Relaxed structures: KNaCu2Te2

Superlattices of KNaCu2Te2 and KNaCu2Se2 were built with (0001) interfaces. Each has n planes of Te and then n of Se, and n was varied. Indices refer to the conventional cell of the ordered crystal (P-3m1). Each stands free: its atoms and lattice relaxed, so the two kinds of layer share one in-plane lattice. The two pure crystals are given unstrained, in the same structure.

KNaCu2Te2 (P-3m1), relaxed in PBEsol (VASP):
{"group": "P-3m1", "cell": {"a": 4.38, "c": 9.23}, "sites": [["Cu", "2d", "1/3", "2/3", 0.2797], ["K", "1a", 0, 0, 0], ["Na", "1b", 0, 0, 0.5], ["Te", "2d", "1/3", "2/3", 0.7299]]}

KNaCu2Te2 (P-3m1), relaxed in HSE06 (VASP):
{"group": "P-3m1", "cell": {"a": 4.452, "c": 9.298}, "sites": [["Cu", "2d", "1/3", "2/3", 0.2812], ["K", "1a", 0, 0, 0], ["Na", "1b", 0, 0, 0.5], ["Te", "2d", "1/3", "2/3", 0.7286]]}

KNaCu2Te2 (P-3m1), relaxed in LC-ωPBE (VASP):
{"group": "P-3m1", "cell": {"a": 4.389, "c": 9.251}, "sites": [["Cu", "2d", "1/3", "2/3", 0.281], ["K", "1a", 0, 0, 0], ["Na", "1b", 0, 0, 0.5], ["Te", "2d", "1/3", "2/3", 0.7277]]}

KNaCu2Te2 (P-3m1), relaxed in optB88-vdW (SIESTA):
{"group": "P-3m1", "cell": {"a": 4.495, "c": 8.881}, "sites": [["Cu", "2d", "1/3", "2/3", 0.2866], ["K", "1a", 0, 0, 0], ["Na", "1b", 0, 0, 0.5], ["Te", "2d", "1/3", "2/3", 0.7312]]}

KNaCu2TeSe (P3m1), 1 + 1 superlattice, relaxed in r2SCAN (GPAW):
{"group": "P3m1", "cell": {"a": 4.293, "c": 9.05}, "sites": [["Cu", "1b", "1/3", "2/3", 0.2787], ["Cu", "1c", "2/3", "1/3", 0.7223], ["K", "1a", 0, 0, 0.9882], ["Na", "1a", 0, 0, 0.5103], ["Se", "1b", "1/3", "2/3", 0.7295], ["Te", "1c", "2/3", "1/3", 0.2709]]}

KNaCu2TeSe (P3m1), 1 + 1 superlattice, relaxed in HSE06 (VASP):
{"group": "P3m1", "cell": {"a": 4.326, "c": 9.073}, "sites": [["Cu", "1b", "1/3", "2/3", 0.2807], ["Cu", "1c", "2/3", "1/3", 0.7201], ["K", "1a", 0, 0, 0.9904], ["Na", "1a", 0, 0, 0.5078], ["Se", "1b", "1/3", "2/3", 0.7291], ["Te", "1c", "2/3", "1/3", 0.272]]}

KNaCu2TeSe (P3m1), 1 + 1 superlattice, relaxed in LC-ωPBE (VASP):
{"group": "P3m1", "cell": {"a": 4.266, "c": 8.991}, "sites": [["Cu", "1b", "1/3", "2/3", 0.2808], ["Cu", "1c", "2/3", "1/3", 0.7201], ["K", "1a", 0, 0, 0.9899], ["Na", "1a", 0, 0, 0.5086], ["Se", "1b", "1/3", "2/3", 0.7278], ["Te", "1c", "2/3", "1/3", 0.2728]]}

KNaCu2TeSe (P3m1), 1 + 1 superlattice, relaxed in optB88-vdW (SIESTA):
{"group": "P3m1", "cell": {"a": 4.371, "c": 8.718}, "sites": [["Cu", "1b", "1/3", "2/3", 0.2873], ["Cu", "1c", "2/3", "1/3", 0.7176], ["K", "1a", 0, 0, 0.9885], ["Na", "1a", 0, 0, 0.5091], ["Se", "1b", "1/3", "2/3", 0.7296], ["Te", "1c", "2/3", "1/3", 0.2678]]}

KNaCu2TeSe (P-3m1), 2 + 2 superlattice, relaxed in HSE06 (VASP):
{"group": "P-3m1", "cell": {"a": 4.325, "c": 18.14}, "sites": [["Cu", "2d", "1/3", "2/3", 0.1456], ["Cu", "2d", "1/3", "2/3", 0.6347], ["K", "1a", 0, 0, 0], ["K", "1b", 0, 0, 0.5], ["Na", "2c", 0, 0, 0.2597], ["Se", "2d", "1/3", "2/3", 0.3696], ["Te", "2d", "1/3", "2/3", 0.8589]]}

KNaCu2Se2 (P-3m1), relaxed in r2SCAN (GPAW):
{"group": "P-3m1", "cell": {"a": 4.14, "c": 8.883}, "sites": [["Cu", "2d", "1/3", "2/3", 0.2763], ["K", "1a", 0, 0, 0], ["Na", "1b", 0, 0, 0.5], ["Se", "2d", "1/3", "2/3", 0.7291]]}

KNaCu2Se2 (P-3m1), relaxed in LC-ωPBE (VASP):
{"group": "P-3m1", "cell": {"a": 4.121, "c": 8.923}, "sites": [["Cu", "2d", "1/3", "2/3", 0.2778], ["K", "1a", 0, 0, 0], ["Na", "1b", 0, 0, 0.5], ["Se", "2d", "1/3", "2/3", 0.7275]]}

KNaCu2Se2 (P-3m1), relaxed in optB88-vdW (SIESTA):
{"group": "P-3m1", "cell": {"a": 4.209, "c": 8.64}, "sites": [["Cu", "2d", "1/3", "2/3", 0.2787], ["K", "1a", 0, 0, 0], ["Na", "1b", 0, 0, 0.5], ["Se", "2d", "1/3", "2/3", 0.7307]]}
